Crystal record: CuClI (P21/m)

CuClI was derived from CdClI (P21/m) by replacing Cd by Cu.

We optimised the atoms and lattice with plane-wave rev-vdW-DF2 in VASP, keeping the symmetry.

Computing times, on virtual CPUs of a shared Intel Xeon server
Method | k-points | One run
rev-vdW-DF2 (VASP) | 6×10×6 | 3 min on 2 CPUs
r2SCAN-L (VASP) | 6×10×6 | 3 min on 4 CPUs
HSE06 (VASP) | 3×5×3 | 3.5 min on 12 CPUs
One run is the wall time to compute the 6-atom cell from scratch, at fixed geometry with those k-points, plus any analysis of its bands, orbitals and charges, which differs between methods.

A machine-learned potential finds that this structure, once disturbed, distorts and gains at least 49 meV per atom. The formation energy's elemental references include the I2 molecule. The density of states is a broadened average over interpolated bands, and can be 20% or more from the value at the Fermi level itself.

Method | Formation energy (eV/atom) | Volume per atom (Å³) | Density of states at E_F (states/eV per atom) | Highest phonon at Γ (cm⁻¹)
rev-vdW-DF2 | −0.483 | 24.15 | 1.25 | 250

It has no band gap in rev-vdW-DF2, and the states at the Fermi level are mainly Cu d and I p.

At 0 K, rev-vdW-DF2 finds it unstable against strain.

The crystal is monoclinic (P21/m). Its primitive cell in JSON:
{"lattice_angstrom": [[6.3672, 0.0, -0.156], [0.0, -3.8515, 0.0], [-0.4172, 0.0, -5.8996]], "species": ["Cl", "Cl", "Cu", "Cu", "I", "I"], "fractional": [[0.9322, 0.75, 0.2736], [0.0678, 0.25, 0.7264], [0.2308, 0.75, 0.518], [0.7692, 0.25, 0.482], [0.5783, 0.75, 0.765], [0.4217, 0.25, 0.235]]}